Computed properties of NbPtGe (P-6m2)

The starting structure is a calculated one from the Alexandria database (agm001413007).

Structure relaxed by r2SCAN in our DFT code. Also run on that structure: the hybrid HSE06 (our DFT code). Relaxed separately: PBEsol (our DFT code) and the machine-learned potential SevenNet-l3i5.

Computing times, on virtual CPUs of a shared AMD EPYC server
Method | k-points | One run
r2SCAN (our DFT code) | 10×10×13 | 37 s on 1 CPU
r2SCAN (GPAW) | 10×10×13 | not given
PBEsol (our DFT code) | 10×10×13 | 22 s on 1 CPU
MS-PBEl (VASP) | 10×10×13 | not given
r2SCAN (our DFT code, second run) | 10×10×13 | 28 s on 1 CPU
HSE06 (our DFT code) | 10×10×12 | 47 s on 6 CPUs
SevenNet-l3i5 | n/a | under 1 s on 1 CPU
PBEsol+DMFT (w2dynamics) | 12×10×10 | not given
One run is the wall time to compute the 3-atom cell from scratch, at fixed geometry with those k-points, plus any analysis of its bands, orbitals and charges, which differs between methods. DMFT's k-points and times are for primitive cells, which can have fewer atoms, and one run covers its bands and all the iterations of its loop.

The Fermi velocity is from interpolated bands, which at times puts it 10 to 20% too low. HSE06 tends to make a metal's bands too wide and its moments too large, so a GGA is often nearer to measurement. The density of states is a broadened average over interpolated bands, and can be 20% or more from the value at the Fermi level itself.

The crystal is hexagonal (P-6m2). Its primitive cell in POSCAR format:
NbPtGe
1.0
4.3311 0 0
-2.1656 3.7508 0
0 0 2.9495
Ge Nb Pt
1 1 1
Direct
0.6667 0.3333 0.5
0 0 0
0.3333 0.6667 0.5

Property | r2SCAN | HSE06 | PBEsol | SevenNet-l3i5
Formation energy (eV/atom) | −0.510 | n/a | −0.542 | −0.444
Volume per atom (Å³) | 15.97 | n/a | 15.70 | 16.56
Bulk modulus (GPa) | n/a | n/a | 213 | 182
Density of states at E_F (states/eV per atom) | 0.66 | 0.55 | 0.71 | n/a
Shear modulus (GPa) | n/a | n/a | 69 | 15
Debye temperature from elasticity (K) | n/a | n/a | 311 | 147
Highest phonon at Γ (cm⁻¹) | n/a | n/a | 246 | 232
Mean Fermi velocity (10⁵ m/s) | 3.9 | 4.4 | 3.6 | n/a

It has no band gap in r2SCAN, and the states at the Fermi level are mainly Nb d and Pt d. It has none in HSE06 either. Dynamical mean-field theory (PBEsol+DMFT in w2dynamics; U = 3 eV and J = 0.48 eV on Nb d) describes the paramagnet at 600 K. Such results depend on U and J. The paramagnet is a Fermi liquid. It has a mass enhancement of 1.1 and no large unscreened d moment.

A sample of this composition has been made, with a cell that fits Pnma (Ackerbauer, 2009).

At 0 K, PBEsol finds no imaginary vibration at the zone centre, though SevenNet-l3i5 finds it unstable, with imaginary vibration in a supercell of 48 atoms (down to 48i cm⁻¹).